Crystal record: Cm3CdO4 (Pm-3m)

This crystal was built from CmO (Fm-3m) by replacing 25% of the Cm by Cd in an ordered pattern.

Method
PBEsol: plane-wave DFT (our DFT code), gave the structure
r2SCAN: meta-GGA DFT (VASP), relaxed for itself

Computing times, on virtual CPUs of a shared AMD EPYC server
Method | k-points | One run
PBEsol (our DFT code) | 7×7×7 | 40 s on 1 CPU
r2SCAN (VASP) | 7×7×7 | not given
HSEsol (our DFT code) | 6×6×6 | 99 s on 8 CPUs
HSE06 (our DFT code) | 6×6×6 | 2.1 min on 8 CPUs
One run is the wall time to compute the 8-atom cell from scratch, at fixed geometry with those k-points, plus any analysis of its bands, orbitals and charges, which differs between methods.

PBEsol often misses the gap of magnetic compounds like this one. The formation energy's elemental references include fcc Cm. A false metallic state tends to favour parallel spins. Real UO2, for one, is an antiferromagnet, and NpO2 and PuO2 have no ordered moment. Spin-orbit coupling is strong in a 5f shell, and a method leaves it out unless its name or settings say otherwise. PBEsol: Without a Hubbard U, the 5f levels lie too near the Fermi level, and PBEsol's volumes for magnetic 5f compounds are typically 4 to 5% below the measured ones. r2SCAN: A partly filled 5f shell can settle in one of several states, which need not be the lowest, nor the same in every cell. Bulk Cm3CdO4 was computed with parallel spins. At its relaxed geometry under PBEsol, the lower of two antiparallel starts ends about 100 meV per magnetic atom lower, so the moment, gap and stability given are not the ground state's.

Properties
Property | Method and value
Formation energy (eV/atom) | PBEsol gives −2.251, r2SCAN gives −2.398
Spin moment per atom (μB) | PBEsol gives 2.51, r2SCAN gives 2.68
Volume per atom (Å³) | PBEsol gives 14.84, r2SCAN gives 15.45
Bulk modulus (GPa) | PBEsol gives 131

Stability
At 0 K, PBEsol finds no imaginary vibration at the zone centre, though r2SCAN finds it unstable in this magnetic order. Its PBEsol energy of mixing from CmO and CdO in the Fm-3m structure is +39 meV/atom.

Structure
The crystal is cubic, Pm-3m (No. 221), with a = 4.915 Å. Its sites are O 1b (1/2, 1/2, 1/2), 3d (0, 0, 1/2); Cd 1a (0, 0, 0); Cm 3c (0, 1/2, 1/2).